Relaxed structures: Nb3Rh

In Nb3Rh, every Nb atom was replaced by Ti or Ta. Each began in the structure of Nb3Rh, and the atoms and the lattice relaxed within its symmetry.

Nb3Rh (Fm-3m), relaxed in vdW-DF-cx (VASP):
{"group": "Fm-3m", "cell": {"a": 6.426}, "sites": [["Nb", "4a", 0, 0, 0], ["Nb", "8c", 0.25, 0.25, 0.25], ["Rh", "4b", 0, 0, 0.5]]}

Nb3Rh (Fm-3m), relaxed in MS0 (VASP):
{"group": "Fm-3m", "cell": {"a": 6.42}, "sites": [["Nb", "4a", 0, 0, 0], ["Nb", "8c", 0.25, 0.25, 0.25], ["Rh", "4b", 0, 0, 0.5]]}

Nb3Rh (Fm-3m), relaxed in rSCAN (GPAW):
{"group": "Fm-3m", "cell": {"a": 6.438}, "sites": [["Nb", "4a", 0, 0, 0], ["Nb", "8c", 0.25, 0.25, 0.25], ["Rh", "4b", 0, 0, 0.5]]}

Nb3Rh (Fm-3m), relaxed in HSEsol (our DFT code):
{"group": "Fm-3m", "cell": {"a": 6.368}, "sites": [["Nb", "4a", 0, 0, 0], ["Nb", "8c", 0.25, 0.25, 0.25], ["Rh", "4b", 0, 0, 0.5]]}

Ti3Rh (Fm-3m), spin-polarized, not the ground state, relaxed in vdW-DF-cx (VASP):
{"group": "Fm-3m", "cell": {"a": 6.221}, "sites": [["Rh", "4b", 0, 0, 0.5], ["Ti", "4a", 0, 0, 0], ["Ti", "8c", 0.25, 0.25, 0.25]]}

Ti3Rh (Fm-3m), spin-polarized, not the ground state, relaxed in MS0 (VASP):
{"group": "Fm-3m", "cell": {"a": 6.317}, "sites": [["Rh", "4b", 0, 0, 0.5], ["Ti", "4a", 0, 0, 0], ["Ti", "8c", 0.25, 0.25, 0.25]]}

Ti3Rh (Fm-3m), spin-polarized, not the ground state, relaxed in rSCAN (GPAW):
{"group": "Fm-3m", "cell": {"a": 6.314}, "sites": [["Rh", "4b", 0, 0, 0.5], ["Ti", "4a", 0, 0, 0], ["Ti", "8c", 0.25, 0.25, 0.25]]}

Ti3Rh (Fm-3m), spin-polarized, not the ground state, relaxed in HSE06 (our DFT code):
{"group": "Fm-3m", "cell": {"a": 6.309}, "sites": [["Rh", "4b", 0, 0, 0.5], ["Ti", "4a", 0, 0, 0], ["Ti", "8c", 0.25, 0.25, 0.25]]}

Ti3Rh (Fm-3m), spin-polarized, not the ground state, relaxed in HSEsol (our DFT code):
{"group": "Fm-3m", "cell": {"a": 6.253}, "sites": [["Rh", "4b", 0, 0, 0.5], ["Ti", "4a", 0, 0, 0], ["Ti", "8c", 0.25, 0.25, 0.25]]}

Ta3Rh (Fm-3m), relaxed in r2SCAN (our DFT code):
{"group": "Fm-3m", "cell": {"a": 6.438}, "sites": [["Rh", "4b", 0, 0, 0.5], ["Ta", "4a", 0, 0, 0], ["Ta", "8c", 0.25, 0.25, 0.25]]}

Ta3Rh (Fm-3m), relaxed in PBEsol (GPAW):
{"group": "Fm-3m", "cell": {"a": 6.411}, "sites": [["Rh", "4b", 0, 0, 0.5], ["Ta", "4a", 0, 0, 0], ["Ta", "8c", 0.25, 0.25, 0.25]]}

Ta3Rh (Fm-3m), relaxed in vdW-DF-cx (VASP):
{"group": "Fm-3m", "cell": {"a": 6.415}, "sites": [["Rh", "4b", 0, 0, 0.5], ["Ta", "4a", 0, 0, 0], ["Ta", "8c", 0.25, 0.25, 0.25]]}

Ta3Rh (Fm-3m), relaxed in MS0 (VASP):
{"group": "Fm-3m", "cell": {"a": 6.394}, "sites": [["Rh", "4b", 0, 0, 0.5], ["Ta", "4a", 0, 0, 0], ["Ta", "8c", 0.25, 0.25, 0.25]]}

Ta3Rh (Fm-3m), relaxed in rSCAN (GPAW):
{"group": "Fm-3m", "cell": {"a": 6.444}, "sites": [["Rh", "4b", 0, 0, 0.5], ["Ta", "4a", 0, 0, 0], ["Ta", "8c", 0.25, 0.25, 0.25]]}

Ta3Rh (Fm-3m), relaxed in HSE06 (our DFT code):
{"group": "Fm-3m", "cell": {"a": 6.432}, "sites": [["Rh", "4b", 0, 0, 0.5], ["Ta", "4a", 0, 0, 0], ["Ta", "8c", 0.25, 0.25, 0.25]]}

Ta3Rh (Fm-3m), relaxed in HSEsol (our DFT code):
{"group": "Fm-3m", "cell": {"a": 6.386}, "sites": [["Rh", "4b", 0, 0, 0.5], ["Ta", "4a", 0, 0, 0], ["Ta", "8c", 0.25, 0.25, 0.25]]}
